Tetragonal LaZnGa3 from first principles

The starting structure is a calculated one from the Open Quantum Materials Database.

The DFT code relaxed the cell in PBEsol, with the DFT code's soft PAW datasets, plane waves to 420 eV, Gaussian smearing of 0.1 eV. A copy was also relaxed with the hybrid HSE06.

Computing times, on virtual CPUs of a shared AMD EPYC server
Method | k-points | One run
PBEsol | 10×10×10 | 46 s on 1 CPU
r2SCAN | 10×10×10 | 72 s on 1 CPU
HSE06 | 8×8×8 | 72 s on 6 CPUs
One run is the wall time to compute the 5-atom cell from scratch, at fixed geometry with those k-points, plus any analysis of its bands, orbitals and charges, which differs between methods.

The plasma energy is the unscreened one, from the bands' slopes on the Fermi surface, which was sampled on a fine grid of its own, and not on the k-mesh. It is not the plasmon's energy, which is shifted by transitions between bands. Among metals that have been measured, Drude fits to optical data mostly come within 10% of such values for simple and noble metals. They are up to about 40% lower for transition metals and their compounds, and lower still for strongly correlated ones. The mean over directions is a root mean square. The resistivity is only the part that phonons cause in a perfect, ordered crystal, by the Boltzmann equation with harmonic phonons and no thermal expansion. In tests, half of 74 compounds measured 1.1 to 2 times r2SCAN's value, or 1.2 to 2.1 times PBEsol's, in part from their defects. A quarter measured more, carbides often several times as much, and a few about a third less than was computed. The mean over directions is the inverse of the mean conductivity, and is near a polycrystal's value. HSE06 tends to make a metal's bands too wide and its moments too large, so a GGA is often nearer to measurement.

Property | PBEsol | HSE06
Formation energy (eV/atom) | −0.548 | −0.588
Volume per atom (Å³) | 19.27 | 20.02
Resistivity from phonons at 300 K (mean over directions), in μΩ cm | 29.7 | n/a
Drude plasma energy (mean over directions), in eV | 3.68 | n/a

It has no band gap in PBEsol. It has none in HSE06 either.

At 0 K, PBEsol finds no imaginary vibration in a supercell of 135 atoms.

{"space_group": "I-4m2 (No. 119)", "abc_angstrom": [4.301, 4.301, 10.416], "angles": [90, 90, 90], "sites": [["Zn", "2c", 0, 0.5, 0.25], ["Ga", "2d", 0.5, 0, 0.25], ["Ga", "4e", 0, 0, 0.3822], ["La", "2a", 0, 0, 0]]}